Relaxed structures: LaRhSb2

One point defect at a time was put into LaRhSb2: La vacancy; Sb interstitial. The perfect cell has 32 atoms. Its lattice was held, and the atoms relaxed.

LaRhSb2 (C2/m), relaxed in r2SCAN:
{"group": "C2/m", "cell": {"a": 6.317, "b": 6.317, "c": 10.676, "beta": 107.21}, "sites": [["La", "4i", 0.122, 0, 0.2443], ["Rh", "4h", 0, 0.2506, 0.5], ["Sb", "4e", 0.25, 0.25, 0], ["Sb", "4i", 0.1819, 0.5, 0.3631]]}

LaRhSb2 (C2/m), relaxed in PBEsol:
{"group": "C2/m", "cell": {"a": 6.212, "b": 6.212, "c": 10.506, "beta": 107.2}, "sites": [["La", "4i", 0.1235, 0, 0.2464], ["Rh", "4h", 0, 0.2497, 0.5], ["Sb", "4e", 0.25, 0.25, 0], ["Sb", "4i", 0.1771, 0.5, 0.3548]]}

A neutral La vacancy in LaRhSb2 (C2/m), 32-atom cell, relaxed in r2SCAN:
31
Lattice="-8.9332 0 0 0 8.9332 0 2.2333 2.2333 -10.1984" pbc="T T T"
Sb -2.232 4.551 -10.139
Sb -4.382 6.701 -10.139
Sb -0.086 6.7 -10.14
Sb -2.233 8.847 -10.14
La -2.233 2.232 -7.788
La -6.701 6.7 -7.788
La -6.701 2.232 -7.659
Sb -4.424 4.509 -6.49
Sb -0.042 4.51 -6.51
Sb -4.423 8.891 -6.51
Sb -0.044 8.889 -6.5
Rh -4.467 2.226 -5.146
Rh 0.001 2.235 -5.148
Rh -2.225 4.437 -5.091
Rh -6.707 4.466 -5.146
Rh -4.496 6.708 -5.091
Rh 0.028 6.697 -5.09
Rh -6.698 8.934 -5.148
Rh -2.236 8.961 -5.09
Sb -6.699 2.235 -3.747
Sb -2.234 2.234 -3.689
Sb -6.699 6.699 -3.689
Sb -2.236 6.697 -3.727
La -4.472 4.461 -2.473
La 0.006 8.939 -2.508
La 0.008 4.461 -2.431
La -4.472 8.942 -2.431
Sb 0 2.202 -0.009
Sb 0 6.732 -0.01
Sb -6.731 8.933 -0.009
Sb -2.201 8.933 -0.01

A neutral La vacancy in LaRhSb2 (C2/m), 32-atom cell, relaxed in PBEsol:
31
Lattice="-8.7848 0 0 0 8.7848 0 2.1962 2.1962 -10.0361" pbc="T T T"
Sb -2.195 4.458 -9.968
Sb -4.327 6.59 -9.968
Sb -0.067 6.587 -9.967
Sb -2.198 8.718 -9.967
La -2.195 2.195 -7.617
La -6.59 6.59 -7.617
La -6.591 2.194 -7.524
Sb -4.34 4.445 -6.472
Sb -0.055 4.449 -6.486
Sb -4.336 8.73 -6.486
Sb -0.055 8.729 -6.48
Rh -4.388 2.19 -5.076
Rh -0.003 2.198 -5.077
Rh -6.595 4.397 -5.076
Rh -6.586 8.781 -5.077
Rh -2.191 4.375 -5.008
Rh -4.41 6.593 -5.008
Rh 0.017 6.587 -5.005
Rh -2.198 8.801 -5.005
Sb -6.587 2.198 -3.624
Sb -2.197 2.198 -3.563
Sb -6.586 6.588 -3.563
Sb -2.199 6.586 -3.568
La 0.009 8.794 -2.476
La -4.4 4.385 -2.446
La 0.01 4.385 -2.429
La -4.4 8.794 -2.429
Sb 0 2.183 -0.007
Sb 0 6.603 -0.009
Sb -6.602 8.785 -0.007
Sb -2.182 8.785 -0.009

A neutral Sb interstitial in LaRhSb2 (C2/m), 32-atom cell, relaxed in r2SCAN:
33
Lattice="-8.9332 0 0 0 8.9332 0 2.2333 2.2333 -10.1984" pbc="T T T"
Sb -0.014 4.453 -8.036
La -2.23 2.237 -7.814
La -6.711 2.25 -7.772
La -6.718 6.681 -7.787
La -2.216 6.689 -7.772
Sb -4.456 4.457 -6.751
Sb -0.009 8.944 -6.751
Sb -4.463 8.937 -6.658
Sb 0.039 4.505 -5.36
Rh -4.468 6.758 -5.258
Rh -6.642 8.932 -5.258
Rh -4.456 2.161 -5.22
Rh -2.305 8.944 -5.22
Rh -0.029 1.882 -4.998
Rh -2.585 4.438 -4.998
Rh -6.285 4.454 -4.961
Rh -0.013 7.115 -4.961
Sb -6.69 2.195 -3.789
Sb -6.678 6.722 -3.779
Sb -2.272 6.71 -3.789
Sb -2.26 2.206 -3.737
La -4.48 8.92 -2.655
La -4.473 4.474 -2.534
La 0.008 8.927 -2.534
La 0.006 4.473 -2.308
Sb -4.615 2.211 -0.174
Sb -2.255 8.785 -0.174
Sb -8.753 2.183 -0.097
Sb -2.283 4.647 -0.097
Sb -4.457 6.714 -0.088
Sb -6.686 8.942 -0.088
Sb -6.66 4.443 -0.018
Sb -0.023 6.74 -0.018

A neutral Sb interstitial in LaRhSb2 (C2/m), 32-atom cell, relaxed in PBEsol:
33
Lattice="-8.7848 0 0 0 8.7848 0 2.1962 2.1962 -10.0361" pbc="T T T"
Sb -4.387 6.64 -10.01
Sb -6.537 8.79 -10.01
Sb -0.027 4.365 -8.443
La -6.586 2.236 -7.559
La -2.192 2.2 -7.601
La -2.157 6.591 -7.559
La -6.603 6.574 -7.535
Sb -4.32 4.38 -6.655
Sb -0.013 8.857 -6.655
Sb -4.393 8.784 -6.538
Sb 0.153 4.546 -5.662
Rh -4.377 2.133 -5.058
Rh -4.363 6.594 -5.13
Rh -6.583 8.814 -5.13
Rh -2.259 8.8 -5.058
Rh -0.134 2.059 -4.981
Rh -2.333 4.258 -4.981
Rh -6.178 4.317 -4.911
Rh -0.075 7 -4.911
Sb -6.606 6.571 -3.667
Sb -6.638 2.157 -3.601
Sb -2.236 6.539 -3.601
Sb -2.246 2.146 -3.482
La -4.438 8.74 -2.63
La -4.416 4.405 -2.497
La 0.013 8.761 -2.497
La 0.016 4.409 -2.414
Sb -4.64 2.162 -0.181
Sb -2.231 8.537 -0.181
Sb -8.553 2.184 -0.116
Sb -2.208 4.624 -0.116
Sb -4.463 6.592 -0.034
Sb -6.585 8.714 -0.034
